Computed properties of TiZrTaSe6 (P3m1)

This crystal was built from TiHfTaSe6 (P3m1; itself made from HfSe2 by substitution) by replacing Hf by Zr.

How was it computed?
Structure relaxed by r2SCAN+rVV10 in our DFT code. Also run on that structure: the hybrid HSE06 (our DFT code). Relaxed separately: rVV10 (our DFT code).

Computing times, on virtual CPUs of a shared AMD EPYC server
Method | k-points | One run
r2SCAN+rVV10 (our DFT code) | 10×10×2 | 81 s on 1 CPU
rVV10 (our DFT code) | 10×10×2 | 50 s on 1 CPU
r2SCAN (our DFT code) | 10×10×2 | 47 s on 1 CPU
HSE06 (our DFT code) | 10×10×2 | 89 s on 8 CPUs
HISS (our DFT code) | 10×10×2 | 94 s on 8 CPUs
One run is the wall time to compute the 9-atom cell from scratch, at fixed geometry with those k-points, plus any analysis of its bands, orbitals and charges, which differs between methods.

HSE06 tends to make a metal's bands too wide and its moments too large, so a GGA is often nearer to measurement. The density of states is a broadened average over interpolated bands, and can be 20% or more from the value at the Fermi level itself.

Where are the atoms?
The crystal is trigonal (P3m1). Its primitive cell in POSCAR format:
TiZrTaSe6
1.0
3.6092 0 0
-1.8046 3.1257 0
0 0 18.4828
Ti Se Zr Ta
1 6 1 1
Direct
0 0 0.6656
0.6667 0.3333 0.2504
0.3333 0.6667 0.0878
0.6667 0.3333 0.5844
0.3333 0.6667 0.4216
0.6667 0.3333 0.9095
0.3333 0.6667 0.7463
0 0 0.9984
0 0 0.336

What is known of its stability?
At 0 K, rVV10 finds no imaginary vibration at the zone centre.

What does the calculation predict?
Property | Method and value
Formation energy (eV/atom) | r2SCAN+rVV10 gives −1.237, rVV10 gives −1.016
Volume per atom (Å³) | r2SCAN+rVV10 gives 23.17, rVV10 gives 23.70
Bulk modulus (GPa) | r2SCAN+rVV10 gives 38, rVV10 gives 38
Density of states at E_F (states/eV per atom) | r2SCAN+rVV10 gives 0.36, HSE06 gives 0.29, rVV10 gives 0.42
Shear modulus (GPa) | r2SCAN+rVV10 gives 26, rVV10 gives 24

It has no band gap in r2SCAN+rVV10, and the states at the Fermi level are mainly Ta d, Ti d and Se p. It has none in HSE06 or HISS either. LDA in the program GPAW disagrees on the volume per atom, giving 20.97 Å³.